Crystal record: Sn2GeSi (Pmm2)

The starting structure is that of Ge (Fd-3m), with 1/2 of the Ge replaced by Sn and 1/4 of the Ge replaced by Si in one ordered arrangement.

Structure relaxed by PBE in the program VASP. Relaxed separately: the machine-learned potential MACE-MPA-0.

Computing times, on virtual CPUs of a shared server
Method | k-points | One run
PBE (VASP) | 9×9×6 | not given
rSCAN (GPAW) | 9×9×6 | 5 min on 2 CPUs
MACE-MPA-0 | n/a | under 1 s on 1 CPU
One run is the wall time to compute the 4-atom cell from scratch, at fixed geometry with those k-points, plus any analysis of its bands, orbitals and charges, which differs between methods.

The density of states is a broadened average over interpolated bands, and can be 20% or more from the value at the Fermi level itself. The orbitals' densities at the program's own Fermi level add up to more than the PBE density of states. Two such values in three are over 10% too low, and some by half.

data_Sn2GeSi
_symmetry_space_group_name_H-M 'Pmm2'
_symmetry_Int_Tables_number 25
_cell_length_a 4.285
_cell_length_b 4.346
_cell_length_c 6.191
_cell_angle_alpha 90
_cell_angle_beta 90
_cell_angle_gamma 90
loop_
_atom_site_label
_atom_site_fract_x
_atom_site_fract_y
_atom_site_fract_z
Si1 0.5 0.5 0.5154
Ge1 0 0.5 0.7286
Sn1 0 0 0.9813
Sn2 0.5 0 0.2747

Formation energy (eV/atom): PBE gives 0.118, MACE-MPA-0 gives 0.120
Volume per atom (Å³): PBE gives 28.82, MACE-MPA-0 gives 28.02
Bulk modulus (GPa): MACE-MPA-0 gives 51
Density of states at E_F (states/eV per atom): PBE gives 0.08

It has no band gap in PBE.

At 0 K, MACE-MPA-0 finds no imaginary vibration in a supercell of 32 atoms. In PBE it is unstable against its elements.